Relaxed structures: WIr

Superlattices of WIr and WRh were built with (010) interfaces. Each has n planes of Ir and then n of Rh, and n was varied. Each stands free: its atoms and lattice relaxed, so the two kinds of layer share one in-plane lattice. The two pure crystals are given unstrained, in the same structure.

WIr (Pmma), relaxed in AM05 (VASP):
{"group": "Pmma", "cell": {"a": 4.424, "b": 2.746, "c": 4.79}, "sites": [["Ir", "2f", 0.25, 0.5, 0.3232], ["W", "2e", 0.25, 0, 0.8277]]}

W2IrRh (Pmma), 1 + 1 superlattice, relaxed in PBEsol (Quantum ESPRESSO):
{"group": "Pmma", "cell": {"a": 4.426, "b": 5.494, "c": 4.798}, "sites": [["Ir", "2f", 0.25, 0.5, 0.3222], ["Rh", "2e", 0.25, 0, 0.3273], ["W", "4k", 0.25, 0.2509, 0.827]]}

W2IrRh (Pmma), 1 + 1 superlattice, relaxed in AM05 (VASP):
{"group": "Pmma", "cell": {"a": 4.407, "b": 5.472, "c": 4.779}, "sites": [["Ir", "2f", 0.25, 0.5, 0.322], ["Rh", "2e", 0.25, 0, 0.3272], ["W", "4k", 0.25, 0.2509, 0.8274]]}

W2IrRh (Pmma), 2 + 2 superlattice, relaxed in r2SCAN (VASP):
{"group": "Pmma", "cell": {"a": 4.457, "b": 11.037, "c": 4.822}, "sites": [["Ir", "4k", 0.25, 0.3739, 0.3226], ["Rh", "4k", 0.25, 0.1239, 0.3246], ["W", "2e", 0.25, 0, 0.8255], ["W", "2f", 0.25, 0.5, 0.8277], ["W", "4k", 0.25, 0.2499, 0.8267]]}

W2IrRh (Pmma), 2 + 2 superlattice, relaxed in PBEsol (Quantum ESPRESSO):
{"group": "Pmma", "cell": {"a": 4.433, "b": 10.982, "c": 4.792}, "sites": [["Ir", "4k", 0.25, 0.374, 0.3233], ["Rh", "4k", 0.25, 0.124, 0.325], ["W", "2e", 0.25, 0, 0.8255], ["W", "2f", 0.25, 0.5, 0.8276], ["W", "4k", 0.25, 0.2496, 0.8266]]}

W2IrRh (Pmma), 2 + 2 superlattice, relaxed in AM05 (VASP):
{"group": "Pmma", "cell": {"a": 4.414, "b": 10.937, "c": 4.772}, "sites": [["Ir", "4k", 0.25, 0.3738, 0.3231], ["Rh", "4k", 0.25, 0.1239, 0.3248], ["W", "2e", 0.25, 0, 0.8258], ["W", "2f", 0.25, 0.5, 0.828], ["W", "4k", 0.25, 0.2495, 0.827]]}

WRh (Pmma), relaxed in AM05 (VASP):
{"group": "Pmma", "cell": {"a": 4.388, "b": 2.72, "c": 4.774}, "sites": [["Rh", "2f", 0.25, 0.5, 0.3259], ["W", "2e", 0.25, 0, 0.8272]]}
